Crystal record: NdTaSbO (P4/nmm)

NdTaSbO was built from LaNbPO (P4/nmm) by replacing Nb by Ta, then replacing P by Sb, then replacing La by Nd.

Method
We optimised the atoms and lattice with plane-wave PBEsol in our DFT code, keeping the symmetry. For comparison we relaxed it with the hybrid HSE06 (our DFT code).

Computing times, on virtual CPUs of a shared AMD EPYC server
Method | k-points | One run
PBEsol (our DFT code) | 9×9×4 | 2.1 min on 1 CPU
TM (VASP) | 9×9×4 | not given
HSE06 (our DFT code) | 7×7×3 | 4.5 min on 8 CPUs
One run is the wall time to compute the 8-atom cell from scratch, at fixed geometry with those k-points, plus any analysis of its bands, orbitals and charges, which differs between methods.

PBEsol: Without U the 4f levels lie too near the Fermi level. HSE06: An open 4f shell can settle in one of several states, which need not be the lowest. HSE06 tends to make a metal's bands too wide and its moments too large, so a GGA is often nearer to measurement. The density of states is a broadened average over interpolated bands, and can be 20% or more from the value at the Fermi level itself. Bulk NdTaSbO was computed with parallel spins. At its relaxed geometry under PBEsol, the lower of two antiparallel starts ends about 30 meV per magnetic atom higher, and no other order was tried.

Properties
Formation energy (eV/atom): PBEsol gives −1.627
Spin moment per atom (μB): PBEsol gives 0.69, HSE06 gives 0.69
Volume per atom (Å³): PBEsol gives 19.47, HSE06 gives 20.76
Density of states at E_F (states/eV per atom): PBEsol gives 1.75, HSE06 gives 0.89

It has no band gap in PBEsol, and the states at the Fermi level are mainly Nd f. It has none in HSE06 either. In VASP, PBEsol gives a density of states at E_F of 2.26 states/eV per atom. PBEsol+SOC in the program VASP disagrees on the density of states at E_F, giving 2.19 states/eV per atom. r2SCAN in the program VASP has no result, as it failed a test of convergence.

Stability
At 0 K, the machine-learned potential SevenNet-l3i5 finds it unstable, with imaginary vibration in a supercell of 32 atoms (down to 33i cm⁻¹).

Structure
The crystal is tetragonal (P4/nmm). Its primitive cell in JSON:
{"lattice_angstrom": [[4.005, 0.0, 0.0], [0.0, 4.005, 0.0], [0.0, 0.0, 9.7085]], "species": ["O", "O", "Sb", "Sb", "Ta", "Ta", "Nd", "Nd"], "fractional": [[0.0, 0.0, 0.5], [0.5, 0.5, 0.5], [0.5, 0.0, 0.793], [0.0, 0.5, 0.207], [0.0, 0.0, 0.0], [0.5, 0.5, 0.0], [0.5, 0.0, 0.3829], [0.0, 0.5, 0.6171]]}